Relaxed structures from a DFT study of Re on Zr's site in ZrO2 (Pca21)

They can include metastable forms and reference structures, such as a clean host or a free molecule. Learned potentials proposed many of the starting structures, and made any amorphous part.

A periodic cell (O64ReZr31, net moment 3 μB), relaxed in HSE06:
96
Lattice="10.5722 0 0 5.2861 -10.1442 0 5.2861 0 -10.1948" pbc="T T T"
Zr 16.008 -8.956 -10.184
Zr 18.688 -6.315 -10.168
Zr 13.395 -6.227 -10.174
Zr 10.741 -3.901 -10.192
Zr 8.098 -1.214 -10.188
Re 10.958 -8.89 -10.012
O 20.026 -9.932 -9.012
O 14.675 -9.98 -8.915
O 17.309 -5.253 -8.912
O 12.017 -5.242 -8.895
O 9.375 -4.883 -8.897
O 14.659 -4.891 -8.906
O 12.041 -0.161 -8.916
O 6.755 -0.119 -8.92
O 16.58 -7.936 -8.382
O 13.934 -7.272 -8.375
O 11.308 -2.859 -8.406
O 6.023 -2.849 -8.406
O 8.647 -2.198 -8.389
O 13.942 -2.178 -8.364
O 11.266 -7.924 -8.306
O 8.639 -7.246 -8.341
Zr 18.354 -8.947 -7.655
Zr 5.123 -1.178 -7.666
Zr 13.105 -8.94 -7.591
Zr 15.706 -6.257 -7.632
Zr 10.392 -6.209 -7.599
Zr 7.761 -3.887 -7.639
Zr 13.056 -3.87 -7.623
Zr 10.428 -1.194 -7.647
O 9.143 -9.971 -6.402
O 14.434 -9.979 -6.375
O 6.48 -5.248 -6.359
O 9.117 -4.903 -6.352
O 14.414 -4.902 -6.352
O 6.502 -0.174 -6.381
O 11.787 -0.18 -6.369
O 11.77 -5.229 -6.346
O 9.857 -2.216 -5.863
O 7.22 -7.952 -5.838
O 12.51 -7.946 -5.814
O 9.858 -7.271 -5.806
O 15.14 -7.293 -5.844
O 7.202 -2.877 -5.843
O 12.494 -2.862 -5.836
O 4.571 -2.203 -5.845
Zr 10.737 -8.965 -5.098
Zr 16.03 -8.972 -5.097
Zr 8.086 -6.276 -5.073
Zr 13.391 -6.261 -5.067
Zr 5.443 -3.886 -5.08
Zr 10.73 -3.871 -5.058
Zr 8.095 -1.204 -5.1
Zr 13.385 -1.188 -5.103
O 14.656 -9.984 -3.855
O 9.357 -9.976 -3.832
O 6.726 -5.256 -3.807
O 12.023 -5.255 -3.808
O 9.376 -4.93 -3.81
O 14.667 -4.924 -3.797
O 6.715 -0.2 -3.825
O 12.011 -0.195 -3.809
O 11.268 -7.953 -3.295
O 6.009 -7.948 -3.304
O 8.623 -7.29 -3.255
O 13.936 -7.296 -3.269
O 6.001 -2.878 -3.286
O 11.289 -2.887 -3.273
O 8.657 -2.259 -3.348
O 3.358 -2.229 -3.307
Zr 7.766 -3.897 -2.551
Zr 5.103 -1.199 -2.554
Zr 7.733 -8.978 -2.543
Zr 13.033 -8.987 -2.548
Zr 5.124 -6.309 -2.51
Zr 10.41 -6.279 -2.539
Zr 13.054 -3.905 -2.537
Zr 10.372 -1.181 -2.524
O 8.939 -0.025 -1.411
O 9.069 -10.004 -1.274
O 6.498 -5.273 -1.252
O 11.776 -5.26 -1.267
O 9.135 -4.904 -1.264
O 6.39 -0.169 -1.263
O 1.097 -0.11 -1.251
O 3.852 -4.965 -1.249
O 1.924 -2.867 -0.754
O 7.197 -2.881 -0.759
O 4.546 -2.24 -0.752
O 12.496 -7.959 -0.735
O 7.22 -7.949 -0.677
O 4.617 -7.384 -0.685
O 9.842 -7.282 -0.733
O 9.847 -2.249 -0.74
Zr 10.745 -3.898 -0.006
Zr 8.077 -1.202 -0.011

A periodic cell (O64ReZr31, charge -1, net moment 2 μB), relaxed in HSE06:
96
Lattice="10.5722 0 0 5.2861 -10.1442 0 5.2861 0 -10.1948" pbc="T T T"
Zr 18.727 -6.312 -10.177
Zr 10.743 -3.878 -10.193
Re 11.091 -8.888 -9.948
O 14.657 -9.978 -8.961
O 20.026 -9.936 -8.997
O 12.01 -5.255 -8.901
O 17.311 -5.264 -8.927
O 9.371 -4.868 -8.904
O 14.656 -4.879 -8.913
O 6.705 -0.277 -8.872
O 12.033 -0.159 -8.932
O 16.573 -7.946 -8.376
O 13.932 -7.259 -8.407
O 5.997 -2.899 -8.374
O 11.308 -2.86 -8.398
O 8.653 -2.205 -8.402
O 13.938 -2.179 -8.358
O 8.623 -7.227 -8.331
O 11.192 -7.96 -8.157
Zr 18.373 -8.953 -7.674
Zr 13.026 -8.938 -7.681
Zr 7.754 -3.881 -7.651
Zr 5.117 -1.182 -7.665
Zr 10.409 -1.174 -7.667
Zr 15.702 -6.254 -7.648
Zr 10.385 -6.191 -7.593
Zr 13.054 -3.876 -7.629
O 9.147 -9.968 -6.402
O 14.433 -9.969 -6.421
O 6.486 -5.25 -6.363
O 9.118 -4.887 -6.353
O 14.417 -4.898 -6.357
O 6.498 -0.169 -6.369
O 11.794 -0.181 -6.389
O 11.773 -5.215 -6.346
O 15.153 -7.275 -5.852
O 9.866 -2.197 -5.872
O 7.237 -7.954 -5.847
O 12.531 -7.939 -5.795
O 9.86 -7.239 -5.776
O 7.212 -2.867 -5.842
O 12.502 -2.859 -5.83
O 4.569 -2.203 -5.822
Zr 16.031 -8.966 -5.134
Zr 10.756 -8.941 -5.114
Zr 8.086 -6.268 -5.076
Zr 13.408 -6.263 -5.062
Zr 5.455 -3.89 -5.078
Zr 10.735 -3.85 -5.057
Zr 8.102 -1.173 -5.128
Zr 13.389 -1.177 -5.105
O 14.66 -9.962 -3.879
O 9.365 -9.96 -3.849
O 6.748 -5.234 -3.807
O 12.032 -5.24 -3.816
O 9.385 -4.906 -3.816
O 14.688 -4.919 -3.792
O 6.722 -0.186 -3.83
O 12.005 -0.19 -3.82
O 8.674 -2.232 -3.358
O 6.01 -7.933 -3.349
O 11.276 -7.941 -3.288
O 8.638 -7.269 -3.264
O 6.009 -2.857 -3.288
O 11.297 -2.871 -3.265
O 3.36 -2.206 -3.294
O 13.946 -7.277 -3.245
Zr 7.734 -8.954 -2.564
Zr 13.041 -8.976 -2.558
Zr 10.422 -6.256 -2.554
Zr 7.775 -3.865 -2.557
Zr 5.115 -1.172 -2.567
Zr 5.154 -6.325 -2.467
Zr 13.07 -3.9 -2.539
Zr 10.384 -1.153 -2.524
O 8.947 -0.022 -1.436
O 9.093 -9.97 -1.3
O 6.511 -5.207 -1.263
O 11.794 -5.25 -1.28
O 3.863 -4.935 -1.252
O 9.149 -4.882 -1.275
O 6.401 -0.149 -1.273
O 1.148 -0.097 -1.243
O 7.234 -7.858 -0.805
O 7.212 -2.849 -0.755
O 4.556 -2.214 -0.759
O 12.525 -7.96 -0.728
O 9.879 -7.249 -0.736
O 1.936 -2.863 -0.745
O 9.872 -2.233 -0.735
O 4.677 -7.321 -0.643
Zr 10.725 -8.938 -0.003
Zr 8.116 -6.214 -0.002
Zr 10.758 -3.897 -0.005
Zr 2.813 -1.175 -0.015
Zr 8.103 -1.173 -0.01

A periodic cell (O64ReZr31, charge -2, net moment 1 μB), relaxed in HSE06:
96
Lattice="10.5722 0 0 5.2861 -10.1442 0 5.2861 0 -10.1948" pbc="T T T"
Zr 18.725 -6.299 -10.188
Zr 10.728 -3.863 -10.193
Zr 16.016 -3.909 -10.193
Zr 13.304 -6.336 -10.138
Re 11.195 -8.764 -9.905
O 14.659 -9.975 -8.975
O 20.01 -9.906 -8.988
O 17.302 -5.254 -8.924
O 11.988 -5.247 -8.872
O 9.362 -4.862 -8.916
O 14.647 -4.878 -8.902
O 6.708 -0.255 -8.885
O 12.03 -0.16 -8.946
O 16.568 -7.947 -8.379
O 5.998 -2.885 -8.379
O 11.309 -2.856 -8.394
O 8.65 -2.2 -8.409
O 13.941 -2.175 -8.364
O 8.621 -7.212 -8.337
O 13.915 -7.222 -8.322
O 11.138 -8.041 -7.948
Zr 18.389 -8.957 -7.699
Zr 13.003 -8.936 -7.672
Zr 7.755 -3.872 -7.658
Zr 10.407 -1.174 -7.678
Zr 5.118 -1.147 -7.691
Zr 10.384 -6.21 -7.594
Zr 15.706 -6.247 -7.647
Zr 13.065 -3.881 -7.634
O 9.156 -9.964 -6.407
O 14.448 -9.981 -6.426
O 6.489 -5.247 -6.358
O 9.128 -4.889 -6.361
O 14.429 -4.887 -6.35
O 6.516 -0.202 -6.359
O 11.812 -0.19 -6.416
O 11.788 -5.235 -6.336
O 7.25 -7.96 -5.863
O 9.873 -2.209 -5.876
O 15.163 -7.268 -5.846
O 7.226 -2.878 -5.836
O 12.508 -2.874 -5.83
O 4.579 -2.206 -5.835
O 12.56 -7.969 -5.714
O 9.867 -7.218 -5.742
Zr 16.031 -8.971 -5.165
Zr 10.767 -8.934 -5.13
Zr 8.087 -6.27 -5.078
Zr 13.416 -6.255 -5.056
Zr 5.459 -3.884 -5.072
Zr 10.74 -3.866 -5.061
Zr 8.113 -1.181 -5.12
Zr 13.405 -1.192 -5.131
O 9.376 -9.977 -3.874
O 14.668 -9.964 -3.884
O 11.997 -0.209 -3.862
O 6.763 -5.231 -3.793
O 12.034 -5.242 -3.804
O 9.389 -4.906 -3.809
O 14.696 -4.925 -3.793
O 6.728 -0.188 -3.83
O 6.003 -7.937 -3.404
O 11.26 -7.955 -3.258
O 8.648 -7.279 -3.295
O 6.008 -2.858 -3.286
O 11.289 -2.869 -3.273
O 3.36 -2.209 -3.308
O 8.67 -2.234 -3.346
O 13.943 -7.269 -3.231
Zr 7.739 -8.985 -2.631
Zr 13.043 -8.973 -2.565
Zr 5.12 -1.173 -2.572
Zr 5.164 -6.338 -2.464
Zr 10.389 -6.268 -2.527
Zr 7.786 -3.875 -2.526
Zr 13.057 -3.887 -2.534
Zr 10.402 -1.141 -2.513
O 8.965 -0.008 -1.438
O 9.106 -9.962 -1.323
O 11.771 -5.25 -1.271
O 3.839 -4.912 -1.261
O 9.111 -4.918 -1.261
O 6.416 -0.156 -1.282
O 1.197 -0.095 -1.27
O 6.474 -5.196 -1.242
O 7.223 -7.838 -0.995
O 1.923 -2.856 -0.75
O 4.551 -2.202 -0.765
O 12.523 -7.957 -0.728
O 4.664 -7.272 -0.655
O 9.848 -7.27 -0.698
O 7.208 -2.837 -0.744
O 9.865 -2.236 -0.742
Zr 10.733 -8.949 -0.014
Zr 2.793 -1.153 -0.039
Zr 8.117 -1.159 -0.014

A periodic cell (O64ReZr31, charge -3), relaxed in HSE06:
96
Lattice="10.5722 0 0 5.2861 -10.1442 0 5.2861 0 -10.1948" pbc="T T T"
Zr 13.271 -6.433 -10.078
Re 11.359 -8.764 -9.892
O 14.677 -9.998 -8.98
O 19.987 -9.956 -8.973
O 12.026 -0.174 -8.958
O 11.977 -5.257 -8.871
O 17.299 -5.265 -8.924
O 9.355 -4.868 -8.926
O 14.639 -4.897 -8.901
O 6.693 -0.318 -8.86
O 16.563 -7.963 -8.377
O 5.982 -2.911 -8.37
O 11.306 -2.874 -8.393
O 8.647 -2.213 -8.407
O 13.935 -2.208 -8.365
O 8.616 -7.22 -8.335
O 13.925 -7.207 -8.237
O 11.123 -8.058 -7.915
Zr 18.393 -8.974 -7.714
Zr 12.986 -8.938 -7.682
Zr 7.755 -3.871 -7.668
Zr 5.105 -1.165 -7.683
Zr 10.399 -1.197 -7.687
Zr 15.716 -6.251 -7.644
Zr 10.388 -6.224 -7.613
Zr 13.067 -3.91 -7.644
O 9.155 -9.972 -6.408
O 14.453 -9.999 -6.435
O 9.135 -4.896 -6.373
O 6.511 -0.205 -6.351
O 11.818 -0.21 -6.436
O 6.497 -5.26 -6.35
O 11.797 -5.258 -6.336
O 14.439 -4.886 -6.343
O 7.259 -7.976 -5.878
O 9.874 -2.222 -5.869
O 15.176 -7.268 -5.832
O 7.225 -2.884 -5.84
O 12.509 -2.891 -5.837
O 4.579 -2.217 -5.826
O 12.568 -7.977 -5.672
O 9.873 -7.219 -5.743
Zr 16.029 -8.987 -5.194
Zr 10.77 -8.933 -5.129
Zr 8.091 -6.279 -5.09
Zr 5.463 -3.901 -5.06
Zr 10.746 -3.885 -5.069
Zr 8.107 -1.188 -5.126
Zr 13.402 -1.206 -5.143
Zr 13.433 -6.261 -5.042
O 9.372 -9.989 -3.888
O 14.663 -9.971 -3.896
O 11.988 -0.223 -3.892
O 6.786 -5.233 -3.792
O 12.04 -5.247 -3.798
O 9.397 -4.919 -3.818
O 14.713 -4.942 -3.787
O 6.724 -0.195 -3.831
O 5.998 -7.949 -3.456
O 8.655 -7.295 -3.319
O 5.998 -2.86 -3.286
O 11.279 -2.878 -3.284
O 3.348 -2.213 -3.314
O 8.652 -2.242 -3.349
O 11.251 -7.963 -3.237
O 13.948 -7.277 -3.206
Zr 7.725 -8.993 -2.664
Zr 13.037 -8.981 -2.569
Zr 5.112 -1.179 -2.575
Zr 10.373 -6.268 -2.518
Zr 7.788 -3.888 -2.508
Zr 13.05 -3.879 -2.514
Zr 10.39 -1.153 -2.53
Zr 5.194 -6.379 -2.43
O 8.96 -0.013 -1.447
O 9.109 -9.92 -1.347
O 11.767 -5.261 -1.268
O 3.831 -4.901 -1.26
O 9.116 -4.925 -1.272
O 6.413 -0.162 -1.29
O 1.177 -0.113 -1.319
O 6.453 -5.166 -1.243
O 7.141 -7.763 -1.129
O 1.902 -2.844 -0.754
O 4.535 -2.182 -0.775
O 9.852 -2.248 -0.751
O 12.517 -7.967 -0.722
O 9.824 -7.282 -0.672
O 7.198 -2.83 -0.742
O 4.66 -7.248 -0.643
Zr 10.731 -8.962 -0.021
Zr 13.45 -6.306 0.001
Zr 10.723 -3.92 -0.001
Zr 5.421 -3.846 -0.009
Zr 8.123 -1.161 -0.015
Zr 2.753 -1.06 -0.044

A periodic cell (O64ReZr31, charge +2, net moment 1 μB), relaxed in DD-RSH-CAM:
96
Lattice="10.5722 0 0 5.2861 -10.1442 0 5.2861 0 -10.1948" pbc="T T T"
Re 10.783 -8.954 -10.185
Zr 16.038 -8.951 -10.159
Zr 10.752 -3.906 -10.164
Zr 16.005 -3.862 -10.178
Zr 13.385 -1.196 -10.184
Zr 13.39 -6.25 -10.144
Zr 18.584 -6.251 -10.117
Zr 8.142 -1.245 -10.14
O 20.126 -9.904 -8.992
O 6.767 -0.123 -8.965
O 14.732 -10.011 -8.894
O 12.031 -5.242 -8.882
O 17.31 -5.202 -8.902
O 9.393 -4.917 -8.904
O 14.665 -4.921 -8.91
O 12.118 -0.105 -8.888
O 11.227 -7.995 -8.566
O 16.587 -7.879 -8.424
O 8.635 -7.254 -8.374
O 13.926 -7.304 -8.4
O 6.038 -2.827 -8.42
O 11.325 -2.832 -8.43
O 8.683 -2.223 -8.393
O 13.968 -2.177 -8.421
Zr 13.091 -8.977 -7.629
Zr 18.329 -8.893 -7.574
Zr 10.393 -6.251 -7.613
Zr 15.679 -6.255 -7.599
Zr 7.769 -3.868 -7.607
Zr 13.051 -3.854 -7.62
Zr 5.148 -1.193 -7.632
Zr 10.45 -1.199 -7.589
O 9.103 -9.995 -6.398
O 6.455 -5.211 -6.353
O 11.736 -5.205 -6.353
O 9.112 -4.929 -6.364
O 14.372 -4.917 -6.357
O 6.476 -0.147 -6.383
O 14.388 -9.984 -6.35
O 11.739 -0.127 -6.318
O 12.436 -7.879 -5.953
O 9.812 -7.315 -5.883
O 7.194 -2.84 -5.857
O 12.468 -2.816 -5.885
O 4.551 -2.216 -5.879
O 9.834 -2.225 -5.851
O 7.166 -7.898 -5.837
O 15.106 -7.299 -5.846
Zr 10.737 -8.951 -5.09
Zr 8.092 -6.256 -5.071
Zr 13.352 -6.264 -5.087
Zr 5.439 -3.854 -5.081
Zr 10.737 -3.872 -5.063
Zr 8.088 -1.191 -5.072
Zr 13.378 -1.188 -5.078
Zr 16.004 -8.936 -5.039
O 9.392 -9.981 -3.818
O 14.673 -9.998 -3.792
O 6.731 -5.237 -3.796
O 12.048 -5.22 -3.799
O 9.391 -4.926 -3.805
O 14.682 -4.909 -3.818
O 12.049 -0.165 -3.75
O 6.748 -0.143 -3.818
O 6.04 -7.914 -3.273
O 11.329 -7.897 -3.348
O 8.657 -7.302 -3.298
O 13.981 -7.308 -3.314
O 6.038 -2.847 -3.31
O 11.324 -2.845 -3.309
O 3.397 -2.245 -3.336
O 8.675 -2.228 -3.299
Zr 5.146 -6.226 -2.603
Zr 7.795 -8.957 -2.533
Zr 13.053 -8.937 -2.533
Zr 10.412 -6.268 -2.522
Zr 7.776 -3.879 -2.522
Zr 13.063 -3.884 -2.523
Zr 5.122 -1.204 -2.536
Zr 10.397 -1.21 -2.535
O 9.082 -10.045 -1.262
O 3.819 -5.066 -1.26
O 6.479 -0.159 -1.254
O 14.443 -9.933 -1.216
O 6.468 -5.3 -1.239
O 11.728 -5.211 -1.244
O 9.105 -4.924 -1.25
O 1.078 -0.042 -1.205
O 12.472 -7.885 -0.781
O 9.78 -7.344 -0.782
O 7.206 -2.865 -0.756
O 1.901 -2.821 -0.784
O 4.549 -2.293 -0.788
O 9.83 -2.216 -0.777
O 4.599 -7.567 -0.678
O 7.139 -8.048 -0.609

A periodic cell (O64ReZr31, charge +1, net moment 2 μB), relaxed in DD-RSH-CAM:
96
Lattice="10.5722 0 0 5.2861 -10.1442 0 5.2861 0 -10.1948" pbc="T T T"
Re 10.788 -8.973 -10.154
Zr 16.023 -8.955 -10.171
Zr 13.364 -6.27 -10.162
Zr 10.746 -3.887 -10.162
Zr 16.013 -3.877 -10.176
Zr 8.114 -1.222 -10.16
Zr 13.393 -1.18 -10.181
Zr 18.649 -6.291 -10.137
O 20.024 -9.911 -8.967
O 6.715 -0.117 -8.956
O 14.689 -10 -8.901
O 12.038 -5.227 -8.891
O 17.321 -5.216 -8.907
O 9.4 -4.913 -8.894
O 14.672 -4.921 -8.905
O 12.062 -0.136 -8.898
O 11.271 -7.944 -8.577
O 16.585 -7.902 -8.419
O 8.639 -7.26 -8.356
O 13.93 -7.306 -8.407
O 6.025 -2.832 -8.413
O 11.311 -2.84 -8.405
O 8.661 -2.217 -8.399
O 13.952 -2.184 -8.41
Zr 13.076 -8.967 -7.629
Zr 18.334 -8.926 -7.607
Zr 10.402 -6.254 -7.622
Zr 15.689 -6.26 -7.615
Zr 7.763 -3.877 -7.615
Zr 13.054 -3.864 -7.618
Zr 5.123 -1.187 -7.635
Zr 10.429 -1.194 -7.606
O 9.101 -9.999 -6.383
O 14.383 -9.989 -6.358
O 6.456 -5.22 -6.354
O 11.741 -5.211 -6.357
O 9.11 -4.928 -6.361
O 6.467 -0.147 -6.381
O 14.381 -4.921 -6.349
O 11.743 -0.143 -6.334
O 12.452 -7.887 -5.937
O 9.834 -7.309 -5.875
O 15.111 -7.308 -5.861
O 7.197 -2.849 -5.85
O 12.48 -2.833 -5.865
O 4.557 -2.225 -5.868
O 9.839 -2.226 -5.852
O 7.182 -7.911 -5.85
Zr 10.738 -8.952 -5.083
Zr 16.015 -8.943 -5.061
Zr 8.089 -6.264 -5.074
Zr 13.373 -6.269 -5.078
Zr 5.443 -3.874 -5.066
Zr 10.738 -3.875 -5.067
Zr 8.093 -1.2 -5.071
Zr 13.383 -1.196 -5.072
O 9.404 -9.994 -3.818
O 14.685 -10.001 -3.803
O 6.752 -5.233 -3.795
O 12.051 -5.224 -3.807
O 9.4 -4.925 -3.805
O 14.695 -4.934 -3.795
O 12.05 -0.165 -3.761
O 6.76 -0.143 -3.819
O 6.033 -7.914 -3.312
O 11.327 -7.905 -3.334
O 8.668 -7.307 -3.31
O 13.97 -7.313 -3.307
O 6.036 -2.843 -3.307
O 11.321 -2.846 -3.305
O 3.396 -2.247 -3.32
O 8.676 -2.223 -3.294
Zr 7.772 -8.939 -2.524
Zr 13.066 -8.946 -2.525
Zr 5.143 -6.279 -2.522
Zr 10.414 -6.268 -2.523
Zr 7.774 -3.879 -2.517
Zr 13.064 -3.893 -2.522
Zr 5.128 -1.2 -2.533
Zr 10.411 -1.199 -2.526
O 9.092 -10.021 -1.264
O 11.738 -5.22 -1.255
O 9.101 -4.931 -1.25
O 6.485 -0.159 -1.261
O 14.462 -9.94 -1.232
O 6.466 -5.243 -1.246
O 3.82 -5.004 -1.247
O 1.122 -0.08 -1.193
O 12.462 -7.907 -0.77
O 9.793 -7.332 -0.776
O 1.905 -2.83 -0.776
O 4.548 -2.256 -0.769
O 9.834 -2.22 -0.765
O 7.12 -7.951 -0.742
O 4.579 -7.432 -0.677
O 7.202 -2.846 -0.749

A periodic cell (O64ReZr31, net moment 3 μB), relaxed in DD-RSH-CAM:
96
Lattice="10.5722 0 0 5.2861 -10.1442 0 5.2861 0 -10.1948" pbc="T T T"
Zr 16.006 -8.949 -10.168
Zr 13.391 -6.234 -10.157
Zr 10.739 -3.896 -10.175
Zr 16.028 -3.892 -10.186
Zr 8.099 -1.225 -10.172
Zr 13.361 -1.212 -10.191
Zr 18.685 -6.322 -10.15
Re 10.962 -8.887 -10.01
O 20.053 -9.951 -9.011
O 14.701 -10.001 -8.908
O 12.043 -5.22 -8.887
O 17.333 -5.231 -8.905
O 9.399 -4.9 -8.888
O 14.685 -4.913 -8.899
O 6.782 -0.092 -8.924
O 12.067 -0.139 -8.911
O 16.595 -7.911 -8.404
O 8.649 -7.262 -8.355
O 13.951 -7.293 -8.396
O 6.041 -2.823 -8.43
O 11.324 -2.835 -8.427
O 8.665 -2.221 -8.408
O 13.961 -2.201 -8.386
O 11.282 -7.896 -8.322
Zr 5.125 -1.18 -7.656
Zr 13.104 -8.93 -7.575
Zr 18.355 -8.938 -7.638
Zr 15.708 -6.262 -7.616
Zr 10.395 -6.216 -7.582
Zr 7.764 -3.881 -7.624
Zr 13.059 -3.864 -7.608
Zr 10.431 -1.199 -7.63
O 9.118 -9.992 -6.398
O 14.408 -9.999 -6.368
O 6.454 -5.226 -6.351
O 6.478 -0.153 -6.377
O 11.761 -0.159 -6.361
O 11.744 -5.206 -6.337
O 9.09 -4.925 -6.345
O 14.389 -4.922 -6.343
O 7.201 -7.928 -5.856
O 15.123 -7.316 -5.865
O 7.187 -2.854 -5.864
O 12.477 -2.838 -5.858
O 4.556 -2.224 -5.869
O 9.841 -2.238 -5.883
O 12.496 -7.923 -5.832
O 9.841 -7.293 -5.823
Zr 10.734 -8.959 -5.085
Zr 16.025 -8.967 -5.081
Zr 8.084 -6.282 -5.057
Zr 5.439 -3.879 -5.066
Zr 8.092 -1.21 -5.085
Zr 13.384 -1.194 -5.09
Zr 13.389 -6.267 -5.05
Zr 10.726 -3.864 -5.043
O 14.68 -10.006 -3.85
O 9.383 -9.998 -3.827
O 6.752 -5.235 -3.799
O 12.049 -5.234 -3.801
O 9.401 -4.95 -3.802
O 14.692 -4.945 -3.789
O 6.738 -0.181 -3.82
O 12.037 -0.173 -3.807
O 8.671 -2.282 -3.369
O 6.023 -7.927 -3.317
O 11.284 -7.931 -3.317
O 8.638 -7.312 -3.275
O 13.953 -7.318 -3.288
O 6.017 -2.856 -3.307
O 11.306 -2.865 -3.294
O 3.375 -2.252 -3.33
Zr 7.736 -8.976 -2.531
Zr 13.031 -8.98 -2.535
Zr 5.124 -6.316 -2.49
Zr 10.413 -6.284 -2.523
Zr 7.767 -3.891 -2.535
Zr 13.057 -3.899 -2.522
Zr 5.106 -1.205 -2.54
Zr 10.374 -1.189 -2.514
O 8.912 -0.055 -1.419
O 9.042 -10.027 -1.269
O 11.749 -5.238 -1.261
O 9.108 -4.925 -1.256
O 1.073 -0.098 -1.256
O 6.365 -0.147 -1.258
O 6.474 -5.256 -1.242
O 3.826 -4.985 -1.242
O 12.482 -7.937 -0.756
O 9.826 -7.303 -0.753
O 7.18 -2.86 -0.779
O 1.909 -2.847 -0.773
O 4.532 -2.264 -0.775
O 9.832 -2.272 -0.764
O 7.205 -7.934 -0.696
O 4.605 -7.404 -0.7

A periodic cell (O64ReZr31, charge -1, net moment 2 μB), relaxed in DD-RSH-CAM:
96
Lattice="10.5722 0 0 5.2861 -10.1442 0 5.2861 0 -10.1948" pbc="T T T"
Zr 16.01 -8.931 -10.182
Zr 18.724 -6.32 -10.159
Zr 13.398 -6.217 -10.185
Zr 10.739 -3.868 -10.179
Zr 16.041 -3.889 -10.187
Zr 8.095 -1.194 -10.193
Zr 13.386 -1.185 -10.186
Re 11.078 -8.886 -9.95
O 14.678 -9.996 -8.95
O 20.045 -9.962 -8.988
O 12.038 -5.23 -8.894
O 17.335 -5.243 -8.918
O 9.399 -4.887 -8.895
O 14.684 -4.902 -8.906
O 6.731 -0.254 -8.857
O 12.056 -0.139 -8.924
O 16.586 -7.923 -8.399
O 13.944 -7.282 -8.427
O 6.017 -2.875 -8.401
O 11.323 -2.836 -8.42
O 8.671 -2.225 -8.422
O 13.958 -2.207 -8.383
O 8.639 -7.246 -8.347
O 11.224 -7.93 -8.181
Zr 13.029 -8.93 -7.658
Zr 18.375 -8.945 -7.659
Zr 5.121 -1.183 -7.658
Zr 15.706 -6.26 -7.632
Zr 10.389 -6.2 -7.576
Zr 7.758 -3.876 -7.638
Zr 13.058 -3.868 -7.612
Zr 10.415 -1.182 -7.649
O 9.12 -9.986 -6.395
O 14.403 -9.989 -6.412
O 6.455 -5.227 -6.356
O 6.474 -0.15 -6.358
O 11.767 -0.159 -6.379
O 11.745 -5.192 -6.339
O 9.089 -4.909 -6.347
O 14.391 -4.918 -6.349
O 7.219 -7.93 -5.869
O 15.139 -7.297 -5.871
O 7.197 -2.844 -5.868
O 12.487 -2.835 -5.853
O 9.849 -2.219 -5.893
O 12.518 -7.922 -5.812
O 9.846 -7.263 -5.797
O 4.558 -2.224 -5.849
Zr 16.028 -8.958 -5.116
Zr 10.75 -8.939 -5.098
Zr 8.084 -6.273 -5.064
Zr 5.448 -3.879 -5.063
Zr 8.097 -1.182 -5.11
Zr 13.392 -1.186 -5.093
Zr 13.406 -6.269 -5.048
Zr 10.733 -3.842 -5.047
O 14.689 -9.985 -3.873
O 9.392 -9.983 -3.84
O 6.779 -5.208 -3.804
O 12.061 -5.221 -3.808
O 9.416 -4.926 -3.809
O 14.711 -4.938 -3.785
O 6.746 -0.168 -3.821
O 12.034 -0.166 -3.815
O 6.028 -7.911 -3.362
O 8.689 -2.256 -3.381
O 11.296 -7.918 -3.312
O 8.656 -7.289 -3.288
O 13.962 -7.302 -3.271
O 6.026 -2.835 -3.31
O 11.313 -2.848 -3.294
O 3.377 -2.229 -3.32
Zr 13.04 -8.973 -2.539
Zr 7.741 -8.947 -2.548
Zr 10.426 -6.262 -2.538
Zr 7.779 -3.857 -2.541
Zr 13.072 -3.889 -2.523
Zr 5.115 -1.181 -2.549
Zr 10.389 -1.163 -2.512
Zr 5.151 -6.33 -2.45
O 8.917 -0.058 -1.443
O 9.059 -9.994 -1.289
O 6.483 -5.19 -1.256
O 11.765 -5.226 -1.276
O 9.123 -4.902 -1.268
O 6.37 -0.125 -1.268
O 3.835 -4.95 -1.244
O 1.126 -0.086 -1.246
O 12.51 -7.937 -0.751
O 7.221 -7.84 -0.814
O 9.862 -7.272 -0.757
O 1.921 -2.844 -0.765
O 7.196 -2.827 -0.776
O 9.857 -2.255 -0.76
O 4.542 -2.235 -0.778
O 4.656 -7.327 -0.673
